Orthorhombic SrPd2Pt2Ag from first principles

SrPd2Pt2Ag was modelled from SrPd4Ag (F-43m) by replacing 50% of the Pd by Pt in an ordered pattern.

Structure relaxed by r2SCAN in our DFT code. Relaxed separately: the hybrid HSE06 (our DFT code), PBEsol (our DFT code) and the machine-learned potential PET-OMAD-S.

Computing times, on virtual CPUs of a shared AMD EPYC server
Method | k-points | One run
r2SCAN (our DFT code) | 9×9×9 | 2.4 min on 1 CPU
PBEsol (our DFT code) | 9×9×9 | 87 s on 1 CPU
r2SCAN+SOC (our DFT code) | 9×9×9 | 2.4 min on 2 CPUs
HSE06 (our DFT code) | 7×7×7 | 74 s on 6 CPUs
HISS (our DFT code) | 7×7×7 | 88 s on 6 CPUs
PET-OMAD-S | n/a | under 1 s on 1 CPU
One run is the wall time to compute the 6-atom cell from scratch, at fixed geometry with those k-points, plus any analysis of its bands, orbitals and charges, which differs between methods.

HSE06 tends to make a metal's bands too wide and its moments too large, so a GGA is often nearer to measurement. The density of states is a broadened average over interpolated bands, and can be 20% or more from the value at the Fermi level itself.

data_SrPd2Pt2Ag
_symmetry_space_group_name_H-M 'Imm2'
_symmetry_Int_Tables_number 44
_cell_length_a 5.364
_cell_length_b 5.409
_cell_length_c 7.633
_cell_angle_alpha 90
_cell_angle_beta 90
_cell_angle_gamma 90
loop_
_atom_site_label
_atom_site_fract_x
_atom_site_fract_y
_atom_site_fract_z
Sr1 0 0 0.0004
Pd1 0 0.2488 0.6248
Pt1 0.2496 0 0.3754
Ag1 0 0.5 0.2491

Property | r2SCAN | HSE06 | PBEsol | PET-OMAD-S
Formation energy (eV/atom) | −0.452 | −0.482 | −0.373 | −0.364
Volume per atom (Å³) | 18.45 | 18.54 | 17.95 | 17.91
Bulk modulus (GPa) | n/a | n/a | 140 | 135
Density of states within 0.4 eV of E_F (states/eV per atom) | 0.56 | 0.42 | 0.59 | n/a
Shear modulus (GPa) | n/a | n/a | 53 | 52
Debye temperature from elasticity (K) | n/a | n/a | 264 | 263

It has no band gap in r2SCAN, and the states at the Fermi level are mainly Pt d and Pd d. It has none in HSE06 or HISS either. GAM in the program VASP disagrees on the volume per atom, giving 19.89 Å³.

At 0 K, r2SCAN finds no imaginary vibration at the zone centre. Its r2SCAN energy of mixing from SrPd4Ag and SrPt4Ag in the F-43m structure is −5 meV/atom.